ZrCoGe2 (Pmc21)

This crystal was derived from ZrNiGe2 (Pmc21; itself made from NiGe by substitution) by replacing Ni by Co.

We optimised the atoms and lattice with plane-wave PBEsol in VASP, keeping the symmetry. For comparison we relaxed it with the machine-learned potential PET-OMat-S.

Computing times, on virtual CPUs of a shared server
Method | k-points | One run
PBEsol (VASP) | 11×5×6 | 4 min on 6 CPUs
PET-OMat-S | n/a | under 1 s on 1 CPU
One run is the wall time to compute the 8-atom cell from scratch, at fixed geometry with those k-points, plus any analysis of its bands, orbitals and charges, which differs between methods.

The density of states is a broadened average over interpolated bands, and can be 20% or more from the value at the Fermi level itself. The spins were started parallel, and another order may lie lower.

data_ZrCoGe2
_symmetry_space_group_name_H-M 'Pmc21'
_symmetry_Int_Tables_number 26
_cell_length_a 3.004
_cell_length_b 6.812
_cell_length_c 6.162
_cell_angle_alpha 90
_cell_angle_beta 90
_cell_angle_gamma 90
loop_
_atom_site_label
_atom_site_fract_x
_atom_site_fract_y
_atom_site_fract_z
Co1 0.5 0.4357 0.4934
Ge1 0.5 0.7457 0.3154
Ge2 0 0.3451 0.1907
Zr1 0 0.0606 0.5005

Property | PBEsol | PET-OMat-S
Formation energy (eV/atom) | −0.377 | −0.302
Spin moment per atom (μB) | 0.03 | n/a
Volume per atom (Å³) | 15.76 | 16.45
Bulk modulus (GPa) | n/a | 116
Density of states at E_F (states/eV per atom) | 0.61 | n/a

It has no band gap in PBEsol, and the states at the Fermi level are mainly Co d and Zr d.

At 0 K, PET-OMat-S finds no imaginary vibration in a supercell of 16 atoms.